Relaxed structures: Ni3Pd

In Ni3Pd, the spins of the Ni atoms were started parallel, alternating in sign from one plane of Ni to the next, or absent. The atoms, the lattice and the sizes of the moments relaxed in each state.

Ni3Pd (Pm-3m), spins ferromagnetic, relaxed in PBE (GPAW):
{"group": "Pm-3m", "cell": {"a": 3.644}, "sites": [["Ni", "3c", 0, 0.5, 0.5], ["Pd", "1a", 0, 0, 0]]}

Ni3Pd (Pm-3m), spins ferromagnetic, relaxed in PBEsol (Quantum ESPRESSO):
{"group": "Pm-3m", "cell": {"a": 3.588}, "sites": [["Ni", "3c", 0, 0.5, 0.5], ["Pd", "1a", 0, 0, 0]]}

Ni3Pd (Pm-3m), spins ferromagnetic, relaxed in r2SCAN (VASP):
{"group": "Pm-3m", "cell": {"a": 3.609}, "sites": [["Ni", "3c", 0, 0.5, 0.5], ["Pd", "1a", 0, 0, 0]]}

Ni3Pd (Pm-3m), no spin, relaxed in PBE (GPAW):
{"group": "Pm-3m", "cell": {"a": 3.635}, "sites": [["Ni", "3c", 0, 0.5, 0.5], ["Pd", "1a", 0, 0, 0]]}

Ni3Pd (Pm-3m), no spin, relaxed in PBEsol (Quantum ESPRESSO):
{"group": "Pm-3m", "cell": {"a": 3.579}, "sites": [["Ni", "3c", 0, 0.5, 0.5], ["Pd", "1a", 0, 0, 0]]}

Ni3Pd (Pm-3m), no spin, relaxed in r2SCAN (VASP):
{"group": "Pm-3m", "cell": {"a": 3.595}, "sites": [["Ni", "3c", 0, 0.5, 0.5], ["Pd", "1a", 0, 0, 0]]}
